Triclinic CuAs2O6 from first principles

CuAs2O6 was modelled from CuV2O6 (P-1) by replacing V by As.

VASP relaxed the cell in PBEsol, with PBE PAW potentials (O, Cu, As), a 520 eV cutoff, Gaussian smearing of 0.1 eV. That geometry also served for the hybrid HSE06 (VASP). A copy was also relaxed with the machine-learned potential SevenNet-l3i5.

Computing times, on virtual CPUs of a shared Intel Xeon server
Method | k-points | One run
PBEsol (VASP) | 7×5×4 | not given
r2SCAN (VASP) | 7×5×4 | not given
LC-ωPBE (VASP) | 4×3×2 | not given
HSE06 (VASP) | 4×3×2 | not given
SevenNet-l3i5 | n/a | under 1 s on 1 CPU
PBEsol+DMFT (w2dynamics) | 8×8×6 | 24 min on 8 CPUs
One run is the wall time to compute the 9-atom cell from scratch, at fixed geometry with those k-points, plus any analysis of its bands, orbitals and charges, which differs between methods. DMFT's k-points and times are for primitive cells, which can have fewer atoms, and one run covers its bands and all the iterations of its loop.

The cell's proportions changed by 92% as it relaxed. The spins were started parallel, and another order may lie lower.

data_CuAs2O6
_symmetry_space_group_name_H-M 'P-1'
_symmetry_Int_Tables_number 2
_cell_length_a 4.861
_cell_length_b 5.139
_cell_length_c 5.395
_cell_angle_alpha 81.85
_cell_angle_beta 86.89
_cell_angle_gamma 81.13
loop_
_atom_site_label
_atom_site_fract_x
_atom_site_fract_y
_atom_site_fract_z
O1 0.8051 0.3013 0.1287
O2 0.1738 0.9465 0.331
O3 0.2445 0.4065 0.4805
As1 0.064 0.7173 0.5826
Cu1 0 0 0

At 0 K, SevenNet-l3i5 finds no imaginary vibration in a supercell of 72 atoms.

Property | PBEsol | HSE06 | SevenNet-l3i5
Band gap (eV) | 0.72 | 3.85 | n/a
Formation energy (eV/atom) | −1.005 | n/a | n/a
Spin moment per atom (μB) | 0.11 | 0.11 | n/a
Volume per atom (Å³) | 14.64 | n/a | 15.43

In PBEsol the valence edge is mainly O p and Cu d; the conduction edge is mainly Cu d and O p. In Quantum ESPRESSO, PBEsol gives a band gap of 0.63 eV. LC-ωPBE typically makes a semiconductor's gap 4.5 eV too wide. The hybrid LC-ωPBE in the program VASP disagrees on the band gap, giving 9.51 eV. The Bethe-Salpeter method HSE06+BSE in the program VASP has no result, as its attraction between an electron and a hole came out nearly as large as the gap, or larger. Dynamical mean-field theory (PBEsol+DMFT in w2dynamics; U = 9.4 eV and J = 0.98 eV on Cu d; a static U of 2 eV on As p and 8 eV on O p) describes the paramagnet at 600 K. Such results depend on U and J, and a gap is typically 0.6 eV off. The paramagnet is an insulator, whose states are 37% Cu d just below the gap and 62% just above. It has a gap of about 3.2 eV and unscreened d moments of up to 0.8 μB.